Crystal record: LaFe4P12 (Im-3)

The starting structure is Materials Project mp-582295.

Method
VASP relaxed the atoms and the lattice in PBE, with PBE PAW potentials (P, Fe_pv, La), a 520 eV cutoff, Gaussian smearing of 0.1 eV and 5×5×5 k-points along the computed cell's own vectors. The spins are collinear and spin–orbit coupling is left out, so no moment has an orbital part. An atom's moment is the part within a sphere round it, so the atoms' moments needn't add up to the cell's.

Computing times, on virtual CPUs of a shared server
Method | k-points | Work | Runs | Total CPU time
PBE (VASP) | 5×5×5 | 1 cell of 17 atoms, relaxed | 4 | 48 min
A total includes any relaxation, mostly from another method's geometry, and further runs for band edges, spin states, other properties or references, whose cells and meshes can differ.

The PBE formation energy is against the pure elements, each relaxed by the same method, and has no fitted corrections. In a test on known compounds, such values lay typically 0.05 eV per atom from measured enthalpies, and over 0.18 in one case of ten. It doesn't show whether the crystal is stable against other compounds.

Structure
The crystal is cubic (Im-3). Its 17-atom cell in JSON:
{"lattice_angstrom": [[-3.9111, 3.9111, 3.9111], [3.9111, -3.9111, 3.9111], [3.9111, 3.9111, -3.9111]], "species": ["P", "P", "P", "P", "P", "P", "P", "P", "P", "P", "P", "P", "Fe", "Fe", "Fe", "Fe", "La"], "fractional": [[0.6467, 0.4945, 0.8478], [0.1522, 0.6467, 0.7989], [0.6467, 0.7989, 0.1522], [0.1522, 0.3533, 0.5055], [0.8478, 0.6467, 0.4945], [0.8478, 0.3533, 0.2011], [0.2011, 0.8478, 0.3533], [0.7989, 0.1522, 0.6467], [0.3533, 0.5055, 0.1522], [0.5055, 0.1522, 0.3533], [0.4945, 0.8478, 0.6467], [0.3533, 0.2011, 0.8478], [0.0, 0.0, 0.5], [0.5, 0.5, 0.5], [0.0, 0.5, 0.0], [0.5, 0.0, 0.0], [0.0, 0.0, 0.0]]}

Spin moments in μB, in the same order of atoms:
PBE: 0.00 0.00 0.00 0.00 0.00 0.00 0.00 0.00 0.00 0.00 0.00 0.00 0.00 0.00 0.00 0.00 0.00

Results
Net spin moment of the 17-atom cell: PBE gives 0.00 μB
Formation energy: PBE gives −0.644 eV/atom
Volume: PBE gives 14.08 Å³ per atom

In PBE the state given has no atom with a moment of 0.1 μB or more, and no gap or one of under 0.1 eV. Its spins started with sizes of 3 μB on Fe. The crystal was first relaxed from a start with parallel spins, and two other patterns of signs were then tried at that geometry. Both ended with much the same moments as the first. An order that wasn't tried may lie lower. The relaxation kept the symmetry of the atoms and their starting spins. Any distortions of under 0.02 Å were then averaged out.

Experiment
The measured lattice constant a is 7.8316 Å (quoted by Sales, 2002; the middle of 7 reports), while PBE gives 7.822 Å.